Ti5Mo6Cu (Immm)

This crystal was built from Ti5Co6Cu (Immm) by replacing Co by Mo.

Method
The geometry is from r2SCAN (500 eV cutoff) under symmetry constraints. Values from the hybrid HSE06, PBEsol and the machine-learned potential MACE-MPA-0 follow a separate relaxation.

Computing times, on virtual CPUs of a shared AMD EPYC server
Method | k-points | One run
r2SCAN | 8×8×8 | 3.2 min on 1 CPU
PBEsol | 8×8×8 | 1.7 min on 1 CPU
r2SCAN+rVV10 | 8×8×8 | 1.7 min on 1 CPU
HSE06 | 8×8×8 | 84 s on 16 CPUs
MACE-MPA-0 | n/a | under 1 s on 1 CPU
PBEsol+DMFT (w2dynamics) | 8×8×8 | not given
One run is the wall time to compute the 12-atom cell from scratch, at fixed geometry with those k-points, plus any analysis of its bands, orbitals and charges, which differs between methods. DMFT's k-points and times are for primitive cells, which can have fewer atoms, and one run covers its bands and all the iterations of its loop.

HSE06 tends to make a metal's bands too wide and its moments too large, so a GGA is often nearer to measurement. The density of states is a broadened average over interpolated bands, and can be 20% or more from the value at the Fermi level itself.

Structure
The crystal is orthorhombic (Immm). Its primitive cell in POSCAR format:
Ti5Mo6Cu
1.0
0 -4.3956 0
0 0 6.2343
-6.7073 2.1978 -3.1171
Ti Mo Cu
5 6 1
Direct
0 0 0
0.6636 0.6636 0.3271
0.3364 0.3364 0.6729
0.3334 0.8334 0.6667
0.6666 0.1666 0.3333
0.5 0.7478 0
0.5 0.2522 0
0.8369 0.0892 0.6737
0.1631 0.9108 0.3263
0.8369 0.5846 0.6737
0.1631 0.4154 0.3263
0 0.5 0

Properties
Property | r2SCAN | HSE06 | PBEsol | MACE-MPA-0
Formation energy (eV/atom) | 0.072 | 0.158 | 0.038 | 0.044
Volume per atom (Å³) | 15.32 | 15.19 | 14.95 | 15.46
Bulk modulus (GPa) | n/a | n/a | n/a | 138
Density of states within 0.4 eV of E_F (states/eV per atom) | 1.20 | 0.97 | 1.22 | n/a
Highest phonon at Γ (cm⁻¹) | n/a | n/a | 292 | 219

It has no band gap in r2SCAN, and the states at the Fermi level are mainly Mo d and Ti d. It has none in HSE06 either. Dynamical mean-field theory (PBEsol+DMFT in w2dynamics; U = 9.4 eV and J = 0.98 eV on Cu d; U = 3.2 eV and J = 0.53 eV on Mo d; U = 3.7 eV and J = 0.57 eV on Ti d) describes the paramagnet at 600 K. Such results depend on U and J. The paramagnet is a Fermi liquid. It has a mass enhancement of 1.2 and no large unscreened d moment.

Stability
At 0 K, PBEsol finds no imaginary vibration at the zone centre, though MACE-MPA-0 finds it unstable, with imaginary vibration in a supercell of 48 atoms (down to 39i cm⁻¹). In r2SCAN it is unstable against its elements.